Relaxed structures: NbMoS2Se2

Biaxial strain was applied to NbMoS2Se2 in the (0001) plane. Positive strain is tensile. Indices refer to the conventional cell of the ordered crystal (P-6m2). The atoms and the rest of the lattice relaxed, so that the only stress is the imposed one.

NbMoS2Se2 (P-6m2), -3% biaxial strain in the (0001) plane, relaxed in rev-vdW-DF2 (VASP):
{"group": "P-6m2", "cell": {"a": 3.214, "c": 12.656}, "sites": [["Mo", "1c", "1/3", "2/3", 0], ["Nb", "1f", "2/3", "1/3", 0.5], ["S", "2h", "1/3", "2/3", 0.3731], ["Se", "2i", "2/3", "1/3", 0.1351]]}

NbMoS2Se2 (P-6m2), -1.5% biaxial strain in the (0001) plane, relaxed in rev-vdW-DF2 (VASP):
{"group": "P-6m2", "cell": {"a": 3.264, "c": 12.559}, "sites": [["Mo", "1c", "1/3", "2/3", 0], ["Nb", "1f", "2/3", "1/3", 0.5], ["S", "2h", "1/3", "2/3", 0.3736], ["Se", "2i", "2/3", "1/3", 0.1345]]}

NbMoS2Se2 (P-6m2), +1.5% biaxial strain in the (0001) plane, relaxed in rev-vdW-DF2 (VASP):
{"group": "P-6m2", "cell": {"a": 3.363, "c": 12.409}, "sites": [["Mo", "1c", "1/3", "2/3", 0], ["Nb", "1f", "2/3", "1/3", 0.5], ["S", "2h", "1/3", "2/3", 0.3749], ["Se", "2i", "2/3", "1/3", 0.1332]]}

NbMoS2Se2 (P-6m2), +3% biaxial strain in the (0001) plane, relaxed in rev-vdW-DF2 (VASP):
{"group": "P-6m2", "cell": {"a": 3.413, "c": 12.318}, "sites": [["Mo", "1c", "1/3", "2/3", 0], ["Nb", "1f", "2/3", "1/3", 0.5], ["S", "2h", "1/3", "2/3", 0.3754], ["Se", "2i", "2/3", "1/3", 0.1328]]}

NbMoS2Se2 (P-6m2), +3% biaxial strain in the (0001) plane, other dimensions held, relaxed in rev-vdW-DF2 (VASP):
{"group": "P-6m2", "cell": {"a": 3.413, "c": 12.486}, "sites": [["Mo", "1c", "1/3", "2/3", 0], ["Nb", "1f", "2/3", "1/3", 0.5], ["S", "2h", "1/3", "2/3", 0.3768], ["Se", "2i", "2/3", "1/3", 0.1312]]}
